Hexagonal V2GeN from first principles

This crystal was built from Ti2GeN (P63/mmc) by replacing Ti by V.

Structure relaxed by r2SCAN in our DFT code. Relaxed separately: the hybrid HSE06 (our DFT code) and PBEsol (our DFT code).

Computing times, on virtual CPUs of a shared AMD EPYC server
Method | k-points | One run
r2SCAN (our DFT code) | 14×14×3 | 33 s on 1 CPU
PBEsol (our DFT code) | 14×14×3 | 19 s on 1 CPU
r2SCAN+SOC (our DFT code) | 14×14×3 | 45 s on 1 CPU
MS-PBEl (VASP) | 14×14×3 | not given
HSE06 (our DFT code) | 11×11×3 | 28 s on 4 CPUs
RPA@r2SCAN (VASP) | n/a | not given
PBEsol+DMFT (w2dynamics) | 20×20×4 | not given
One run is the wall time to compute the 8-atom cell from scratch, at fixed geometry with those k-points, plus any analysis of its bands, orbitals and charges, which differs between methods. The RPA's time for a cell covers about twenty starts of its program, on the primitive cell and several k-meshes, which count as one run. DMFT's k-points and times are for primitive cells, which can have fewer atoms, and one run covers its bands and all the iterations of its loop.

HSE06 tends to make a metal's bands too wide and its moments too large, so a GGA is often nearer to measurement. The density of states is a broadened average over interpolated bands, and can be 20% or more from the value at the Fermi level itself.

The crystal is hexagonal (P63/mmc). Its primitive cell in JSON:
{"lattice_angstrom": [[2.9856, 0.0, 0.0], [-1.4928, 2.5856, 0.0], [0.0, 0.0, 11.992]], "species": ["N", "N", "V", "V", "V", "V", "Ge", "Ge"], "fractional": [[0.0, 0.0, 0.0], [0.0, 0.0, 0.5], [0.3333, 0.6667, 0.5858], [0.6667, 0.3333, 0.4142], [0.6667, 0.3333, 0.0858], [0.3333, 0.6667, 0.9142], [0.3333, 0.6667, 0.25], [0.6667, 0.3333, 0.75]]}

Property | Method and value
Formation energy (eV/atom) | r2SCAN gives −0.789, HSE06 gives −0.759, PBEsol gives −0.872
Volume per atom (Å³) | r2SCAN gives 11.57, HSE06 gives 11.40, PBEsol gives 11.37
Bulk modulus (GPa) | HSE06 gives 196, PBEsol gives 209
Density of states at E_F (states/eV per atom) | r2SCAN gives 0.84, HSE06 gives 0.64, PBEsol gives 0.86

It has no band gap in r2SCAN, and the states at the Fermi level are mainly V d. It has none in HSE06 either. Dynamical mean-field theory (PBEsol+DMFT in w2dynamics; U = 5.8 eV and J = 0.64 eV on V d; a static U of 6 eV on N p) describes the paramagnet at 600 K. Such results depend on U and J, and some true Mott insulators stay metals. The paramagnet is a Fermi liquid. It has a mass enhancement of 1.3 and no large unscreened d moment.

The measured lattice constant a is 2.9869 Å (Kubitza et al., 2024), while r2SCAN gives 2.986 Å. The measured lattice constant c is 12.2573 Å (Kubitza et al., 2024), while r2SCAN gives 11.992 Å. The measured volume per atom is 11.84 Å³ at 295 K (Kubitza et al., 2024), while r2SCAN gives 11.57 Å³.

At 0 K, r2SCAN finds no imaginary vibration at the zone centre. The RPA's numerical error is about 5 meV per atom in a crystal with a clear gap and 15 in one without, or at times three times that, so it doesn't resolve smaller differences. In RPA@r2SCAN (VASP), at the r2SCAN geometry, this crystal's formation energy from the elements is −0.730 eV/atom.